Relaxed structures: La4Ti3O12

Biaxial strain was applied to La4Ti3O12 in the (0001) plane. Positive strain is tensile. The atoms and the rest of the lattice relaxed, so that the only stress is the imposed one.

La4Ti3O12 (R-3), +0.75% biaxial strain in the (0001) plane, relaxed in r2SCAN:
{"group": "R-3", "cell": {"a": 5.604, "c": 26.062}, "sites": [["La", "6c", 0, 0, 0.1339], ["La", "6c", 0, 0, 0.2877], ["O", "18f", 0.0018, 0.5617, 0.708], ["O", "18f", 0.0046, 0.5711, 0.8778], ["Ti", "3a", 0, 0, 0], ["Ti", "6c", 0, 0, 0.4247]]}

La4Ti3O12 (R-3), +0.75% biaxial strain in the (0001) plane, relaxed in PBEsol:
{"group": "R-3", "cell": {"a": 5.571, "c": 25.795}, "sites": [["La", "6c", 0, 0, 0.1339], ["La", "6c", 0, 0, 0.2875], ["O", "18f", 0.0009, 0.5622, 0.7081], ["O", "18f", 0.0068, 0.5732, 0.8775], ["Ti", "3a", 0, 0, 0], ["Ti", "6c", 0, 0, 0.4249]]}

La4Ti3O12 (R-3), +1.5% biaxial strain in the (0001) plane, relaxed in r2SCAN:
{"group": "R-3", "cell": {"a": 5.646, "c": 25.917}, "sites": [["La", "6c", 0, 0, 0.1337], ["La", "6c", 0, 0, 0.2877], ["O", "18f", 0.0026, 0.5642, 0.708], ["O", "18f", 0.0035, 0.5723, 0.8778], ["Ti", "3a", 0, 0, 0], ["Ti", "6c", 0, 0, 0.4249]]}

La4Ti3O12 (R-3), +1.5% biaxial strain in the (0001) plane, relaxed in PBEsol:
{"group": "R-3", "cell": {"a": 5.613, "c": 25.645}, "sites": [["La", "6c", 0, 0, 0.1338], ["La", "6c", 0, 0, 0.2875], ["O", "18f", 0.0017, 0.5646, 0.7082], ["O", "18f", 0.0058, 0.5744, 0.8775], ["Ti", "3a", 0, 0, 0], ["Ti", "6c", 0, 0, 0.4251]]}

La4Ti3O12 (R-3), +2.25% biaxial strain in the (0001) plane, relaxed in r2SCAN:
{"group": "R-3", "cell": {"a": 5.687, "c": 25.778}, "sites": [["La", "6c", 0, 0, 0.1336], ["La", "6c", 0, 0, 0.2877], ["O", "18f", 0.0024, 0.5734, 0.8778], ["O", "18f", 0.0036, 0.5666, 0.7081], ["Ti", "3a", 0, 0, 0], ["Ti", "6c", 0, 0, 0.4252]]}

La4Ti3O12 (R-3), +2.25% biaxial strain in the (0001) plane, relaxed in PBEsol:
{"group": "R-3", "cell": {"a": 5.654, "c": 25.502}, "sites": [["La", "6c", 0, 0, 0.1336], ["La", "6c", 0, 0, 0.2875], ["O", "18f", 0.0026, 0.4355, 0.7083], ["O", "18f", 0.0047, 0.429, 0.8776], ["Ti", "3a", 0, 0, 0], ["Ti", "6c", 0, 0, 0.4253]]}

La4Ti3O12 (R-3), +2.25% biaxial strain in the (0001) plane, other dimensions held, relaxed in r2SCAN:
{"group": "R-3", "cell": {"a": 5.687, "c": 26.216}, "sites": [["La", "6c", 0, 0, 0.1337], ["La", "6c", 0, 0, 0.2877], ["O", "18f", 0.001, 0.574, 0.8783], ["O", "18f", 0.0037, 0.5673, 0.7078], ["Ti", "3a", 0, 0, 0], ["Ti", "6c", 0, 0, 0.4246]]}

La4Ti3O12 (R-3), +2.25% biaxial strain in the (0001) plane, other dimensions held, relaxed in PBEsol:
{"group": "R-3", "cell": {"a": 5.654, "c": 25.951}, "sites": [["La", "6c", 0, 0, 0.1338], ["La", "6c", 0, 0, 0.2874], ["O", "18f", 0.0027, 0.435, 0.708], ["O", "18f", 0.0032, 0.4271, 0.878], ["Ti", "3a", 0, 0, 0], ["Ti", "6c", 0, 0, 0.4247]]}
